Computed properties of MgPd2O3 (Immm)

MgPd2O3 was derived from MgNi2O3 (Immm) by replacing Ni by Pd.

PBEsol: plane-wave DFT (our DFT code), gave the structure
PET-OMat-S: machine-learned potential, relaxed for itself
r2SCAN: meta-GGA DFT (our DFT code), relaxed for itself

Computing times, on virtual CPUs of a shared AMD EPYC server
Method | k-points | One run
PBEsol (our DFT code) | 8×8×7 | 79 s on 1 CPU
r2SCAN (our DFT code) | 8×8×7 | 1.7 min on 1 CPU
HSE06 (VASP) | 5×5×4 | not given
RPA@r2SCAN (VASP) | n/a | not given
PET-OMat-S | n/a | under 1 s on 1 CPU
PBEsol+DMFT (w2dynamics) | 12×12×12 | not given
One run is the wall time to compute the 12-atom cell from scratch, at fixed geometry with those k-points, plus any analysis of its bands, orbitals and charges, which differs between methods. The RPA's time for a cell covers about twenty starts of its program, on the primitive cell and several k-meshes, which count as one run. DMFT's k-points and times are for primitive cells, which can have fewer atoms, and one run covers its bands and all the iterations of its loop.

A machine-learned potential finds that this structure, once disturbed, distorts and gains at least 85 meV per atom. The density of states is a broadened average over interpolated bands, and can be 20% or more from the value at the Fermi level itself.

The crystal is orthorhombic (Immm). Its 12-atom cell in fractional coordinates:
a, b, c = 5.474, 5.474, 5.289 Å; α, β, γ = 98.9°, 81.1°, 57.78°
O 0.25 0.75 0.25
O 0.8976 0.3976 0.25
O 0.1024 0.6024 0.75
O 0.75 0.25 0.75
O 0.3976 0.8976 0.75
O 0.6024 0.1024 0.25
Mg 0 0 0
Mg 0.5 0.5 0.5
Pd 0.3346 0.3346 0
Pd 0.6654 0.6654 0
Pd 0.8346 0.8346 0.5
Pd 0.1654 0.1654 0.5

Property | Method and value
Formation energy (eV/atom) | PBEsol gives −0.908, r2SCAN gives −1.022
Volume per atom (Å³) | PBEsol gives 10.58, PET-OMat-S gives 11.05, r2SCAN gives 10.73
Bulk modulus (GPa) | PBEsol gives 181
Density of states within 0.4 eV of E_F (states/eV per atom) | PBEsol gives 0.48, r2SCAN gives 0.45
Shear modulus (GPa) | PBEsol gives 26
Debye temperature from elasticity (K) | PBEsol gives 290

It has no band gap in PBEsol, and the states at the Fermi level are mainly Pd d and O p. The hybrid HSE06 in our DFT code has no result, as it relaxes the crystal to another structure. Dynamical mean-field theory (PBEsol+DMFT in w2dynamics; U = 5.2 eV and J = 0.7 eV on Pd d; a static U of 8 eV on O p) describes the paramagnet at 600 K. Such results depend on U and J, and a gap is typically 0.6 eV off. The paramagnet is an insulator, whose states are 65% Pd d just below the gap and 85% just above. It has a gap of about 0.8 eV and unscreened d moments of up to 1.6 μB.

At 0 K, PBEsol finds it unstable, with imaginary vibration at the zone centre (down to 172i cm⁻¹). The RPA's numerical error is about 5 meV per atom in a crystal with a clear gap and 15 in one without (40 in a magnetic metal), or at times three times that, so it doesn't resolve smaller differences. In RPA@r2SCAN (VASP), at the PBEsol geometry and so with some strain energy, this crystal's formation energy from the elements is −1.004 eV/atom.